Relaxed structures: CaCu2O3

Films of CaCu2O3 with (100) faces were cut to different thicknesses. Each has the bulk's composition, and bare surfaces. The in-plane lattice was held at the bulk's, and all atoms relaxed.

The (100) surface of CaCu2O3 (Pmmn), 4.1 Å film, relaxed in r2SCAN:
12
Lattice="10.2357 0 0 0 3.517 0 0 0 15.0282" pbc="T T F"
O 0 0.85 6.441
O 3.503 1.731 6.435
O 6.733 1.731 6.435
Ca 5.118 3.512 6.482
Cu 1.704 1.476 6.649
Cu 8.531 1.476 6.649
Cu 3.414 2.041 8.379
Cu 6.822 2.041 8.379
Ca 0 0.005 8.546
O 1.615 1.786 8.593
O 8.621 1.786 8.593
O 5.118 2.667 8.587

The (100) surface of CaCu2O3 (Pmmn), 4.1 Å film, relaxed in PBEsol:
12
Lattice="10.0391 0 0 0 3.5601 0 0 0 15.0282" pbc="T T F"
O 0 0.809 6.424
O 3.455 1.769 6.432
O 6.584 1.769 6.432
Ca 5.02 0.006 6.487
Cu 1.672 1.474 6.653
Cu 8.367 1.474 6.653
Cu 3.348 2.086 8.375
Cu 6.691 2.086 8.375
Ca 0 3.554 8.541
O 1.565 1.791 8.597
O 8.474 1.791 8.597
O 5.02 2.752 8.604

The (100) surface of CaCu2O3 (Pmmn), 6.1 Å film, relaxed in r2SCAN:
18
Lattice="10.2357 0 0 0 3.517 0 0 0 17.0564" pbc="T T F"
O 0 0.847 6.349
Ca 5.118 0.123 6.456
Cu 1.682 1.469 6.529
Cu 8.553 1.469 6.529
O 3.497 1.879 6.602
O 6.739 1.879 6.602
O 1.601 1.586 8.528
O 8.634 1.586 8.528
Cu 3.442 2.055 8.528
Cu 6.793 2.055 8.528
O 5.118 2.847 8.528
Ca 0 3.353 8.528
Cu 1.682 1.469 10.527
Cu 8.553 1.469 10.527
O 3.497 1.879 10.454
O 6.739 1.879 10.454
Ca 5.118 0.123 10.601
O 0 0.847 10.707

The (100) surface of CaCu2O3 (Pmmn), 6.1 Å film, relaxed in PBEsol:
18
Lattice="10.0391 0 0 0 3.5601 0 0 0 17.0564" pbc="T T F"
O 0 0.807 6.324
Ca 5.02 0.133 6.455
Cu 1.652 1.468 6.519
Cu 8.387 1.468 6.519
O 3.444 1.917 6.606
O 6.595 1.917 6.606
O 1.557 1.605 8.528
O 8.482 1.605 8.528
Cu 3.383 2.095 8.528
Cu 6.656 2.095 8.528
O 5.02 2.959 8.528
Ca 0 3.397 8.528
Cu 1.652 1.468 10.538
Cu 8.387 1.468 10.538
O 3.444 1.917 10.45
O 6.595 1.917 10.45
Ca 5.02 0.133 10.602
O 0 0.807 10.732

The (100) surface of CaCu2O3 (Pmmn), 8.1 Å film, relaxed in r2SCAN:
24
Lattice="10.2357 0 0 0 3.517 0 0 0 19.0845" pbc="T T F"
Cu 1.784 1.689 6.428
Cu 8.452 1.689 6.428
Ca 5.118 0.151 6.493
O 0 1.443 6.52
O 3.578 1.911 6.653
O 6.657 1.911 6.653
Ca 0 3.313 8.185
Cu 3.5 2.092 8.56
Cu 6.735 2.092 8.56
O 5.118 3.014 8.645
O 1.72 1.512 8.664
O 8.516 1.512 8.664
O 0 0.503 10.439
O 3.398 2.005 10.421
O 6.838 2.005 10.421
Cu 1.617 1.424 10.525
Cu 8.618 1.424 10.525
Ca 5.118 0.204 10.9
O 1.539 1.606 12.431
O 8.696 1.606 12.431
O 5.118 2.074 12.564
Ca 0 3.366 12.592
Cu 3.334 1.828 12.657
Cu 6.902 1.828 12.657

The (100) surface of CaCu2O3 (Pmmn), 8.1 Å film, relaxed in PBEsol:
24
Lattice="10.0391 0 0 0 3.5601 0 0 0 19.0845" pbc="T T F"
Cu 1.744 1.678 6.417
Cu 8.295 1.678 6.417
Ca 5.02 0.18 6.496
O 0 1.31 6.492
O 3.514 1.966 6.637
O 6.525 1.966 6.637
Ca 0 3.315 8.218
Cu 3.432 2.14 8.546
Cu 6.608 2.14 8.546
O 5.02 3.098 8.632
O 1.667 1.515 8.674
O 8.372 1.515 8.674
O 3.352 2.045 10.411
O 6.687 2.045 10.411
O 0 0.462 10.453
Cu 1.588 1.42 10.539
Cu 8.451 1.42 10.539
Ca 5.02 0.245 10.867
O 1.506 1.595 12.448
O 8.533 1.595 12.448
O 5.02 2.25 12.593
Ca 0 3.38 12.588
Cu 3.275 1.882 12.667
Cu 6.764 1.882 12.667
